Relaxed structures: Fe2CoPd

The amount of Pt in Fe2CoPd was varied, by putting it in place of one Pd atom (site 1 of 2) in cells of 48 and 24 atoms. In each cell the atoms and the lattice relaxed.

Fe2CoPd (P4/mmm), spin-polarized, relaxed in PBEsol:
{"group": "P4/mmm", "cell": {"a": 2.714, "c": 19.753}, "sites": [["Co", "1c", 0.5, 0.5, 0], ["Co", "2h", 0.5, 0.5, 0.1464], ["Fe", "2g", 0, 0, 0.074], ["Fe", "2g", 0, 0, 0.2229], ["Fe", "2g", 0, 0, 0.4079], ["Pd", "1d", 0.5, 0.5, 0.5], ["Pd", "2h", 0.5, 0.5, 0.3151]]}

Pt substituting for Pd (site 1 of 2) in Fe2CoPd (P4/mmm), 8.33% Pt, spin-polarized, relaxed in PBEsol:
{"group": "I4mm", "cell": {"a": 5.429, "c": 39.505}, "sites": [["Co", "2a", 0, 0, 0.1767], ["Co", "2a", 0, 0, 0.25], ["Co", "2a", 0, 0, 0.3229], ["Co", "2a", 0, 0, 0.6768], ["Co", "2a", 0, 0, 0.7499], ["Co", "2a", 0, 0, 0.8233], ["Co", "4b", 0, 0.5, 0.1767], ["Co", "4b", 0, 0.5, 0.25], ["Co", "4b", 0, 0.5, 0.3232], ["Fe", "8c", 0.2485, 0.2485, 0.454], ["Fe", "8c", 0.2492, 0.2492, 0.046], ["Fe", "8c", 0.2496, 0.2496, 0.3616], ["Fe", "8c", 0.2497, 0.2497, 0.7871], ["Fe", "8c", 0.2498, 0.2498, 0.6384], ["Fe", "8c", 0.2499, 0.2499, 0.2129], ["Pd", "2a", 0, 0, 0.0925], ["Pd", "2a", 0, 0, 0.5005], ["Pd", "2a", 0, 0, 0.5923], ["Pd", "2a", 0, 0, 0.9077], ["Pd", "2a", 0, 0, 0.9997], ["Pd", "4b", 0, 0.5, 0], ["Pd", "4b", 0, 0.5, 0.0924], ["Pd", "4b", 0, 0.5, 0.4077], ["Pt", "2a", 0, 0, 0.4076]]}

Pt substituting for Pd (site 1 of 2) in Fe2CoPd (P4/mmm), 16.7% Pt, spin-polarized, relaxed in PBEsol:
24
Lattice="-2.7163 2.7163 0 -2.7163 -2.7163 0 2.7163 0 19.746" pbc="T T T"
Co -1.358 1.358 -0.001
Fe -2.716 0 1.463
Fe 0 0 1.463
Co -1.358 -1.358 2.881
Co -1.358 1.358 2.889
Fe -2.716 0 4.407
Fe 0 0 4.407
Pt -1.358 -1.358 6.224
Pd -1.358 1.358 6.228
Fe -2.716 0 8.055
Fe 0 0 8.055
Pd -1.358 -1.358 9.883
Pd -1.358 1.358 9.875
Fe -2.716 0 11.693
Fe 0 0 11.693
Pd -1.358 -1.358 13.521
Pd -1.358 1.358 13.523
Fe -2.716 0 15.341
Fe 0 0 15.341
Co -1.358 -1.358 16.854
Co -1.358 1.358 16.853
Fe -2.716 0 18.281
Fe 0 0 18.281
Co 1.358 -1.358 19.744
